Crystal record: La5YO9 (R3)

The starting structure is that of La2O3 (P-3m1), with 1/6 of the La replaced by Y in one ordered arrangement.

The geometry is from PBE (VASP, 520 eV cutoff) under symmetry constraints. Single-point runs followed with the hybrid HSE06@PBE (GPAW) and r2SCAN (VASP). Values from the machine-learned potential SevenNet-0 follow a separate relaxation.

Computing times, on virtual CPUs of a shared server
Method | k-points | One run
PBE (VASP) | 5×5×5 | not given
r2SCAN (VASP) | 5×5×5 | not given
HSE06@PBE (GPAW) | 3×3×3 | 9.6 min on 6 CPUs
SevenNet-0 | n/a | under 1 s on 1 CPU
One run is the wall time to compute the 15-atom cell from scratch, at fixed geometry with those k-points, plus any analysis of its bands, orbitals and charges, which differs between methods.

In r2SCAN, the conduction edge lies off the points of symmetry and was only roughly located, which at times puts the electron mass 10% or more off.

The crystal is trigonal (R3). Its primitive cell in POSCAR format:
La5YO9
1.0
-3.374 -1.948 -6.1375
0 3.896 -6.1375
3.374 -1.948 -6.1375
O Y La
9 1 5
Direct
0.795 0.116 0.438
0.5486 0.5486 0.5486
0.3233 0.0016 0.6737
0.438 0.795 0.116
0.2139 0.2139 0.2139
0.0016 0.6737 0.3233
0.116 0.438 0.795
0.8784 0.8784 0.8784
0.6737 0.3233 0.0016
0.0882 0.0882 0.0882
0.9217 0.2483 0.588
0.4171 0.4171 0.4171
0.588 0.9217 0.2483
0.2483 0.588 0.9217
0.7484 0.7484 0.7484

La has 7 O at 2.35 to 2.76 Å; Y has 7 O at 2.23 to 2.73 Å.

Property | Method and value
Band gap (eV) | PBE gives 3.94, HSE06@PBE gives 5.69, r2SCAN gives 4.33
Formation energy (eV/atom) | PBE gives −3.451, SevenNet-0 gives −3.468
Volume per atom (Å³) | PBE gives 16.14, SevenNet-0 gives 16.16
Bulk modulus (GPa) | SevenNet-0 gives 111
Harmonic-mean electron mass (m_e) | r2SCAN gives 1.226

In PBE the gap is indirect; the valence edge is mainly O p; the conduction edge is mainly La d and La f.

At 0 K, SevenNet-0 finds no imaginary vibration at the zone centre.